Relaxed structures: Mn3Si

The amount of Bi in Mn3Si was varied, by putting it in place of one Si atom in cells of 32 and 16 atoms. In each cell the atoms and the lattice relaxed.

Mn3Si (Fm-3m), spin-polarized, relaxed in HSEsol (our DFT code):
{"group": "Fm-3m", "cell": {"a": 5.506}, "sites": [["Mn", "4a", 0, 0, 0], ["Mn", "8c", 0.25, 0.25, 0.25], ["Si", "4b", 0, 0, 0.5]]}

Bi substituting for Si in Mn3Si (Fm-3m), 12.5% Bi, spin-polarized, relaxed in r2SCAN (our DFT code) (doubtful):
{"group": "Fm-3m", "cell": {"a": 11.426}, "sites": [["Bi", "4b", 0, 0, 0.5], ["Mn", "8c", 0.25, 0.25, 0.25], ["Mn", "24e", 0, 0, 0.2479], ["Mn", "32f", 0.1239, 0.1239, 0.1239], ["Mn", "32f", 0.1312, 0.1312, 0.3688], ["Si", "4a", 0, 0, 0], ["Si", "24d", 0, 0.25, 0.25]]}

Bi substituting for Si in Mn3Si (Fm-3m), 12.5% Bi, spin-polarized, relaxed in PBEsol (our DFT code) (doubtful):
{"group": "Fm-3m", "cell": {"a": 11.261}, "sites": [["Bi", "4b", 0, 0, 0.5], ["Mn", "8c", 0.25, 0.25, 0.25], ["Mn", "24e", 0, 0, 0.2456], ["Mn", "32f", 0.1238, 0.1238, 0.1238], ["Mn", "32f", 0.1311, 0.1311, 0.3689], ["Si", "4a", 0, 0, 0], ["Si", "24d", 0, 0.25, 0.25]]}

Bi substituting for Si in Mn3Si (Fm-3m), 12.5% Bi, spin-polarized, relaxed in r2SCAN+rVV10 (our DFT code) (doubtful):
{"group": "Fm-3m", "cell": {"a": 11.687}, "sites": [["Bi", "4b", 0, 0, 0.5], ["Mn", "8c", 0.25, 0.25, 0.25], ["Mn", "24e", 0, 0, 0.2485], ["Mn", "32f", 0.1244, 0.1244, 0.1244], ["Mn", "32f", 0.1313, 0.1313, 0.3687], ["Si", "4a", 0, 0, 0], ["Si", "24d", 0, 0.25, 0.25]]}

Bi substituting for Si in Mn3Si (Fm-3m), 25% Bi, spin-polarized, relaxed in r2SCAN (VASP) (doubtful):
{"group": "Pm-3m", "cell": {"a": 6.023}, "sites": [["Bi", "1b", 0.5, 0.5, 0.5], ["Mn", "1a", 0, 0, 0], ["Mn", "3c", 0, 0.5, 0.5], ["Mn", "8g", 0.2317, 0.2317, 0.2317], ["Si", "3d", 0, 0, 0.5]]}

Bi substituting for Si in Mn3Si (Fm-3m), 25% Bi, spin-polarized, relaxed in PBEsol (our DFT code) (doubtful):
{"group": "Pm-3m", "cell": {"a": 5.695}, "sites": [["Bi", "1b", 0.5, 0.5, 0.5], ["Mn", "1a", 0, 0, 0], ["Mn", "3c", 0, 0.5, 0.5], ["Mn", "8g", 0.2402, 0.2402, 0.2402], ["Si", "3d", 0, 0, 0.5]]}

Bi substituting for Si in Mn3Si (Fm-3m), 25% Bi, spin-polarized, relaxed in r2SCAN+rVV10 (our DFT code) (doubtful: the cells may be in different spin or electronic states, so their differences needn't come from the stated change):
{"group": "Pm-3m", "cell": {"a": 5.984}, "sites": [["Bi", "1b", 0.5, 0.5, 0.5], ["Mn", "1a", 0, 0, 0], ["Mn", "3c", 0, 0.5, 0.5], ["Mn", "8g", 0.2327, 0.2327, 0.2327], ["Si", "3d", 0, 0, 0.5]]}

Bi substituting for Si in Mn3Si (Fm-3m), 25% Bi, spin-polarized, relaxed in HSE06 (our DFT code) (doubtful):
{"group": "Pm-3m", "cell": {"a": 6.387}, "sites": [["Bi", "1b", 0.5, 0.5, 0.5], ["Mn", "1a", 0, 0, 0], ["Mn", "3c", 0, 0.5, 0.5], ["Mn", "8g", 0.2353, 0.2353, 0.2353], ["Si", "3d", 0, 0, 0.5]]}
